Relaxed structures: HfH2Se2

Films of HfH2Se2 were cut with (010), (100) or (110) faces. Each has the bulk's composition, and bare surfaces. Indices refer to the conventional cell of the ordered crystal (C2/m). The in-plane lattice was held at the bulk's, and all atoms relaxed.

HfH2Se2 (C2/m), relaxed in PBEsol (doubtful: it relaxed to a cell whose proportions differ from the given one's by over 8%):
{"group": "C2/m", "cell": {"a": 6.434, "b": 3.716, "c": 9.327, "beta": 93.27}, "sites": [["H", "4i", 0.0416, 0, 0.5307], ["Hf", "2a", 0, 0, 0], ["Se", "4i", 0.1805, 0.5, 0.1685]]}

HfH2Se2 (C2/m), relaxed in r2SCAN:
{"group": "C2/m", "cell": {"a": 6.538, "b": 3.776, "c": 9.515, "beta": 91.57}, "sites": [["H", "4i", 0.0402, 0, 0.5284], ["Hf", "2a", 0, 0, 0], ["Se", "4i", 0.1731, 0.5, 0.1631]]}

The (010) surface of HfH2Se2 (C2/m), 11.4 Å film, relaxed in HSE06:
30
Lattice="10.2686 -0.0345 0 -0.2528 6.5278 0 0 0 22.4943" pbc="T T F"
Se 1.261 1.304 6.282
Se 8.755 5.189 6.282
H 4.734 2.993 6.473
H 5.282 3.5 6.473
Hf -0.126 3.264 6.956
H 5.458 0.167 7.645
H 4.558 6.327 7.645
Hf 0 0 8.162
Se 8.574 2.039 8.53
Se 1.442 4.454 8.53
Se 1.507 1.15 10.23
Se 8.509 5.343 10.23
H 4.825 2.922 10.445
H 5.191 3.571 10.445
Hf -0.126 3.264 10.492
Hf 0 0 12.003
H 5.318 0.307 12.049
H 4.698 6.186 12.049
Se 8.635 2.079 12.264
Se 1.38 4.414 12.264
Se 1.568 1.19 13.964
Se 8.448 5.303 13.964
Hf -0.126 3.264 14.333
H 4.684 3.063 14.849
H 5.332 3.431 14.849
Hf 0 0 15.538
H 5.408 0.236 16.021
H 4.608 6.257 16.021
Se 8.881 1.926 16.212
Se 1.134 4.568 16.212

The (010) surface of HfH2Se2 (C2/m), 11.4 Å film, relaxed in PBEsol:
30
Lattice="9.349 -0.1938 0 -0.3431 6.4239 0 0 0 22.4943" pbc="T T F"
Se 1.265 1.287 6.362
H 4.205 2.879 6.379
H 4.801 3.351 6.379
Se 7.741 4.943 6.362
Hf -0.172 3.212 7.01
H 4.994 0.109 7.627
H 4.012 6.121 7.627
Hf 0 0 8.226
Se 7.618 1.828 8.572
Se 1.388 4.402 8.572
Se 1.509 1.154 10.253
Se 7.497 5.077 10.253
H 4.203 2.88 10.49
Hf -0.172 3.212 10.499
H 4.803 3.35 10.49
Hf 0 0 11.996
H 4.974 0.138 12.004
H 4.032 6.092 12.004
Se 7.668 1.865 12.242
Se 1.338 4.366 12.242
Se 1.559 1.19 13.923
Se 7.447 5.04 13.923
Hf -0.172 3.212 14.268
H 4.183 2.909 14.867
H 4.822 3.321 14.867
Hf 0 0 15.484
H 4.973 0.139 16.115
Se 7.913 1.731 16.132
Se 1.093 4.499 16.132
H 4.033 6.091 16.115

The (010) surface of HfH2Se2 (C2/m), 11.4 Å film, relaxed in r2SCAN:
30
Lattice="9.5072 0.0259 0 -0.1956 6.5363 0 0 0 22.4943" pbc="T T F"
Se 1.273 1.295 6.282
Se 8.038 5.267 6.282
H 4.358 3.059 6.438
H 4.954 3.503 6.438
Hf -0.098 3.268 6.954
H 5.055 0.23 7.691
H 4.257 6.332 7.691
Hf 0 0 8.153
Se 7.836 2.116 8.524
Se 1.476 4.447 8.524
Se 1.511 1.138 10.231
Se 7.801 5.424 10.231
H 4.474 2.958 10.444
H 4.838 3.604 10.444
Hf -0.098 3.268 10.492
Hf 0 0 12.002
H 4.935 0.336 12.05
H 4.376 6.226 12.05
Se 7.898 2.156 12.263
Se 1.413 4.406 12.263
Se 1.574 1.178 13.971
Se 7.738 5.384 13.971
Hf -0.098 3.268 14.342
H 4.354 3.064 14.803
H 4.957 3.498 14.803
Hf 0 0 15.54
H 5.052 0.235 16.056
H 4.26 6.327 16.056
Se 8.136 1.999 16.212
Se 1.176 4.563 16.212

The (110) surface of HfH2Se2 (C2/m), 13.2 Å film, relaxed in HSE06:
20
Lattice="10.2699 -0.0298 0 -0.1264 3.7698 0 0 0 25.0167" pbc="T T F"
Se 8.893 3.697 6.29
H 5.437 2.271 7.416
Hf 9.92 1.845 7.715
H 5.038 1.827 7.863
Se 1.48 0.049 8.619
Se 8.604 1.802 9.919
H 5.438 0.233 10.847
Hf 0.119 0.004 10.869
H 4.794 3.491 11.005
Se 1.605 1.941 11.914
Se 8.74 3.694 13.103
H 5.551 2.144 14.012
Hf 0.082 1.891 14.147
H 5.033 1.632 14.17
Se 1.867 0.064 15.098
Se 8.992 1.816 16.398
H 5.433 0.038 17.154
Hf 0.551 0.021 17.302
H 4.908 3.365 17.6
Se 1.453 1.938 18.726

The (110) surface of HfH2Se2 (C2/m), 13.2 Å film, relaxed in PBEsol:
20
Lattice="9.349 -0.1678 0 -0.1716 3.7107 0 0 0 25.0167" pbc="T T F"
Se 8.012 3.484 6.35
H 4.966 2.083 7.258
H 4.415 1.708 7.624
Hf 9.053 1.673 7.793
Se 1.545 0.067 8.703
Se 7.681 1.612 9.937
Hf 0.133 0.003 10.903
H 5.055 0.071 10.888
H 4.256 3.395 11.078
Se 1.596 1.929 11.948
Se 7.736 3.476 13.069
H 5.076 2.01 13.939
H 4.449 1.623 14.128
Hf 0.022 1.859 14.114
Se 1.823 0.083 15.08
Se 7.959 1.627 16.314
Hf 0.451 0.021 17.224
H 5.089 -0.013 17.393
H 4.367 3.322 17.759
Se 1.321 1.921 18.667

The (110) surface of HfH2Se2 (C2/m), 13.2 Å film, relaxed in r2SCAN:
20
Lattice="9.5084 0.0225 0 -0.0978 3.7744 0 0 0 25.0167" pbc="T T F"
Se 8.205 3.767 6.286
H 4.999 2.231 7.345
Hf 9.21 1.904 7.711
H 4.56 1.834 7.794
Se 1.507 0.041 8.631
Se 7.879 1.871 9.897
Hf 0.131 0.006 10.867
H 5.048 0.273 10.891
H 4.465 3.511 11.061
Se 1.61 1.932 11.93
Se 7.997 3.764 13.087
H 5.142 2.185 13.955
H 4.657 1.648 14.125
Hf 0.065 1.893 14.149
Se 1.826 0.05 15.12
Se 8.197 1.881 16.385
H 5.145 0.087 17.222
Hf 0.494 0.017 17.305
H 4.608 3.465 17.672
Se 1.402 1.929 18.731
